Relaxed structures: InB7P8

Hydrostatic pressure was applied to InB7P8. The atoms and the lattice relaxed at each pressure.

InB7P8 (Pmm2), at 1.5 GPa, relaxed in r2SCAN+D3(BJ) (VASP):
{"group": "Pmm2", "cell": {"a": 3.252, "b": 6.908, "c": 11.662}, "sites": [["B", "1a", 0, 0, 0.9978], ["B", "1b", 0, 0.5, 0.0037], ["B", "1b", 0, 0.5, 0.5048], ["B", "1c", 0.5, 0, 0.2216], ["B", "1c", 0.5, 0, 0.7743], ["B", "1d", 0.5, 0.5, 0.2528], ["B", "1d", 0.5, 0.5, 0.7545], ["In", "1a", 0, 0, 0.4854], ["P", "1a", 0, 0, 0.2901], ["P", "1a", 0, 0, 0.845], ["P", "1b", 0, 0.5, 0.169], ["P", "1b", 0, 0.5, 0.6704], ["P", "1c", 0.5, 0, 0.0686], ["P", "1c", 0.5, 0, 0.6229], ["P", "1d", 0.5, 0.5, 0.4193], ["P", "1d", 0.5, 0.5, 0.9198]]}

InB7P8 (Pmm2), at 1.5 GPa, relaxed in PBE+D3(BJ) (VASP):
{"group": "Pmm2", "cell": {"a": 3.254, "b": 6.632, "c": 11.679}, "sites": [["B", "1a", 0, 0, 0.9967], ["B", "1b", 0, 0.5, 0.005], ["B", "1b", 0, 0.5, 0.5061], ["B", "1c", 0.5, 0, 0.2202], ["B", "1c", 0.5, 0, 0.7736], ["B", "1d", 0.5, 0.5, 0.254], ["B", "1d", 0.5, 0.5, 0.756], ["In", "1a", 0, 0, 0.4837], ["P", "1a", 0, 0, 0.2881], ["P", "1a", 0, 0, 0.8439], ["P", "1b", 0, 0.5, 0.1701], ["P", "1b", 0, 0.5, 0.6717], ["P", "1c", 0.5, 0, 0.0672], ["P", "1c", 0.5, 0, 0.6223], ["P", "1d", 0.5, 0.5, 0.4203], ["P", "1d", 0.5, 0.5, 0.921]]}

InB7P8 (Pmm2), at 3 GPa, relaxed in r2SCAN+D3(BJ) (VASP):
{"group": "Pmm2", "cell": {"a": 3.243, "b": 6.707, "c": 11.632}, "sites": [["B", "1a", 0, 0, 0.9978], ["B", "1b", 0, 0.5, 0.0038], ["B", "1b", 0, 0.5, 0.505], ["B", "1c", 0.5, 0, 0.2215], ["B", "1c", 0.5, 0, 0.7742], ["B", "1d", 0.5, 0.5, 0.2528], ["B", "1d", 0.5, 0.5, 0.7548], ["In", "1a", 0, 0, 0.4852], ["P", "1a", 0, 0, 0.2899], ["P", "1a", 0, 0, 0.8449], ["P", "1b", 0, 0.5, 0.1689], ["P", "1b", 0, 0.5, 0.6706], ["P", "1c", 0.5, 0, 0.0685], ["P", "1c", 0.5, 0, 0.6228], ["P", "1d", 0.5, 0.5, 0.4193], ["P", "1d", 0.5, 0.5, 0.9199]]}

InB7P8 (Pmm2), at 3 GPa, relaxed in PBE+D3(BJ) (VASP):
{"group": "Pmm2", "cell": {"a": 3.245, "b": 6.455, "c": 11.65}, "sites": [["B", "1a", 0, 0, 0.9968], ["B", "1b", 0, 0.5, 0.0049], ["B", "1b", 0, 0.5, 0.5063], ["B", "1c", 0.5, 0, 0.2202], ["B", "1c", 0.5, 0, 0.7737], ["B", "1d", 0.5, 0.5, 0.2539], ["B", "1d", 0.5, 0.5, 0.756], ["In", "1a", 0, 0, 0.4836], ["P", "1a", 0, 0, 0.2881], ["P", "1a", 0, 0, 0.8439], ["P", "1b", 0, 0.5, 0.1699], ["P", "1b", 0, 0.5, 0.6718], ["P", "1c", 0.5, 0, 0.0673], ["P", "1c", 0.5, 0, 0.6224], ["P", "1d", 0.5, 0.5, 0.4202], ["P", "1d", 0.5, 0.5, 0.921]]}

InB7P8 (Pmm2), at 6 GPa, relaxed in r2SCAN+D3(BJ) (VASP):
{"group": "Pmm2", "cell": {"a": 3.227, "b": 6.421, "c": 11.579}, "sites": [["B", "1a", 0, 0, 0.9974], ["B", "1b", 0, 0.5, 0.0041], ["B", "1b", 0, 0.5, 0.5056], ["B", "1c", 0.5, 0, 0.2212], ["B", "1c", 0.5, 0, 0.774], ["B", "1d", 0.5, 0.5, 0.2531], ["B", "1d", 0.5, 0.5, 0.7553], ["In", "1a", 0, 0, 0.4846], ["P", "1a", 0, 0, 0.2894], ["P", "1a", 0, 0, 0.8444], ["P", "1b", 0, 0.5, 0.1691], ["P", "1b", 0, 0.5, 0.6711], ["P", "1c", 0.5, 0, 0.0681], ["P", "1c", 0.5, 0, 0.6226], ["P", "1d", 0.5, 0.5, 0.4196], ["P", "1d", 0.5, 0.5, 0.9203]]}

InB7P8 (Pmm2), at 6 GPa, relaxed in PBE+D3(BJ) (VASP):
{"group": "Pmm2", "cell": {"a": 3.226, "b": 6.19, "c": 11.603}, "sites": [["B", "1a", 0, 0, 0.9975], ["B", "1b", 0, 0.5, 0.0044], ["B", "1b", 0, 0.5, 0.5058], ["B", "1c", 0.5, 0, 0.2207], ["B", "1c", 0.5, 0, 0.7745], ["B", "1d", 0.5, 0.5, 0.2532], ["B", "1d", 0.5, 0.5, 0.7557], ["In", "1a", 0, 0, 0.4837], ["P", "1a", 0, 0, 0.2884], ["P", "1a", 0, 0, 0.8445], ["P", "1b", 0, 0.5, 0.169], ["P", "1b", 0, 0.5, 0.6714], ["P", "1c", 0.5, 0, 0.0679], ["P", "1c", 0.5, 0, 0.6233], ["P", "1d", 0.5, 0.5, 0.4195], ["P", "1d", 0.5, 0.5, 0.9204]]}
